Relaxed structures: Sc2GaAlO6

One point defect at a time was put into Sc2GaAlO6: Sc vacancy (site 1 of 2); Sc vacancy (site 2 of 2); Li interstitial. The perfect cell has 40 atoms. Its lattice was held, and the atoms relaxed.

Sc2GaAlO6 (R3), relaxed in r2SCAN:
{"group": "R3", "cell": {"a": 5.097, "c": 13.772}, "sites": [["Al", "3a", 0, 0, 0.3481], ["Ga", "3a", 0, 0, 0.6486], ["O", "9b", 0.0114, 0.3019, 0.2554], ["O", "9b", 0.0406, 0.6959, 0.4137], ["Sc", "3a", 0, 0, 0.1378], ["Sc", "3a", 0, 0, 0.8584]]}

Sc2GaAlO6 (R3), relaxed in r2SCAN+D3(BJ):
{"group": "R3", "cell": {"a": 5.084, "c": 13.723}, "sites": [["Al", "3a", 0, 0, 0.6519], ["Ga", "3a", 0, 0, 0.3514], ["O", "9b", 0.0112, 0.637, 0.9196], ["O", "9b", 0.0429, 0.3648, 0.4113], ["Sc", "3a", 0, 0, 0.1415], ["Sc", "3a", 0, 0, 0.8624]]}

A neutral Sc vacancy (site 1 of 2) in Sc2GaAlO6 (R3), 40-atom cell, spin-polarized, relaxed in r2SCAN:
{"group": "R3", "cell": {"a": 10.193, "c": 13.772}, "sites": [["Al", "3a", 0, 0, 0.6501], ["Al", "9b", 0.0016, 0.5009, 0.6506], ["Ga", "3a", 0, 0, 0.332], ["Ga", "9b", 0.0077, 0.4987, 0.3496], ["O", "9b", 0.0035, 0.8545, 0.7442], ["O", "9b", 0.0091, 0.3559, 0.7479], ["O", "9b", 0.0136, 0.8076, 0.0766], ["O", "9b", 0.016, 0.1721, 0.5861], ["O", "9b", 0.0201, 0.6732, 0.5842], ["O", "9b", 0.1553, 0.4821, 0.5898], ["O", "9b", 0.1681, 0.6905, 0.0784], ["O", "9b", 0.1682, 0.0193, 0.2593], ["Sc", "3a", 0, 0, 0.8615], ["Sc", "9b", 0.0036, 0.5033, 0.1423], ["Sc", "9b", 0.016, 0.5049, 0.8627]]}

A neutral Sc vacancy (site 1 of 2) in Sc2GaAlO6 (R3), 40-atom cell, spin-polarized, relaxed in PBEsol:
{"group": "R3", "cell": {"a": 10.194, "c": 13.72}, "sites": [["Al", "3a", 0, 0, 0.6493], ["Al", "9b", 0.0042, 0.5035, 0.6515], ["Ga", "3a", 0, 0, 0.3366], ["Ga", "9b", 0.0057, 0.4995, 0.3514], ["O", "9b", 0.0021, 0.8541, 0.7442], ["O", "9b", 0.0085, 0.3563, 0.7477], ["O", "9b", 0.014, 0.8087, 0.0766], ["O", "9b", 0.0157, 0.1732, 0.5857], ["O", "9b", 0.0193, 0.673, 0.5831], ["O", "9b", 0.155, 0.4814, 0.5879], ["O", "9b", 0.169, 0.0204, 0.2596], ["O", "9b", 0.1721, 0.689, 0.0792], ["Sc", "3a", 0, 0, 0.8613], ["Sc", "9b", 0.0041, 0.5032, 0.1427], ["Sc", "9b", 0.0184, 0.5074, 0.8607]]}

A neutral Sc vacancy (site 1 of 2) in Sc2GaAlO6 (R3), 40-atom cell, spin-polarized, relaxed in r2SCAN+D3(BJ):
{"group": "R3", "cell": {"a": 10.168, "c": 13.723}, "sites": [["Al", "3a", 0, 0, 0.6499], ["Al", "9b", 0.0017, 0.501, 0.6507], ["Ga", "3a", 0, 0, 0.3324], ["Ga", "9b", 0.0075, 0.4986, 0.3497], ["O", "9b", 0.0036, 0.8545, 0.7442], ["O", "9b", 0.009, 0.356, 0.7477], ["O", "9b", 0.0133, 0.8083, 0.0769], ["O", "9b", 0.0157, 0.1719, 0.586], ["O", "9b", 0.0204, 0.6734, 0.5844], ["O", "9b", 0.1551, 0.482, 0.5896], ["O", "9b", 0.1682, 0.0201, 0.2587], ["O", "9b", 0.1685, 0.6904, 0.0783], ["Sc", "3a", 0, 0, 0.8616], ["Sc", "9b", 0.0037, 0.5031, 0.1422], ["Sc", "9b", 0.0163, 0.5053, 0.8629]]}

A neutral Sc vacancy (site 2 of 2) in Sc2GaAlO6 (R3), 40-atom cell, spin-polarized, relaxed in r2SCAN:
{"group": "R3", "cell": {"a": 10.193, "c": 13.772}, "sites": [["Al", "3a", 0, 0, 0.6615], ["Al", "9b", 0.1661, 0.8249, 0.9877], ["Ga", "3a", 0, 0, 0.3551], ["Ga", "9b", 0.1677, 0.8317, 0.687], ["O", "9b", 0.0032, 0.3532, 0.7463], ["O", "9b", 0.0106, 0.8533, 0.7372], ["O", "9b", 0.0182, 0.8308, 0.0759], ["O", "9b", 0.0206, 0.6688, 0.584], ["O", "9b", 0.0233, 0.1752, 0.5831], ["O", "9b", 0.1315, 0.4616, 0.5891], ["O", "9b", 0.1589, 0.0127, 0.254], ["O", "9b", 0.1683, 0.6837, 0.0786], ["Sc", "3a", 0, 0, 0.1423], ["Sc", "9b", 0.1671, 0.3372, 0.1955], ["Sc", "9b", 0.1712, 0.8203, 0.4746]]}

A neutral Sc vacancy (site 2 of 2) in Sc2GaAlO6 (R3), 40-atom cell, spin-polarized, relaxed in r2SCAN+D3(BJ):
{"group": "R3", "cell": {"a": 10.168, "c": 13.723}, "sites": [["Al", "3a", 0, 0, 0.6615], ["Al", "9b", 0.166, 0.8249, 0.9877], ["Ga", "3a", 0, 0, 0.3552], ["Ga", "9b", 0.1678, 0.8317, 0.6869], ["O", "9b", 0.0032, 0.3535, 0.746], ["O", "9b", 0.0112, 0.8539, 0.7378], ["O", "9b", 0.0181, 0.8306, 0.076], ["O", "9b", 0.0208, 0.6691, 0.5841], ["O", "9b", 0.0235, 0.1753, 0.5832], ["O", "9b", 0.1322, 0.4628, 0.5887], ["O", "9b", 0.159, 0.013, 0.2538], ["O", "9b", 0.1682, 0.6835, 0.0786], ["Sc", "3a", 0, 0, 0.1422], ["Sc", "9b", 0.1673, 0.3372, 0.1956], ["Sc", "9b", 0.1715, 0.8204, 0.4745]]}
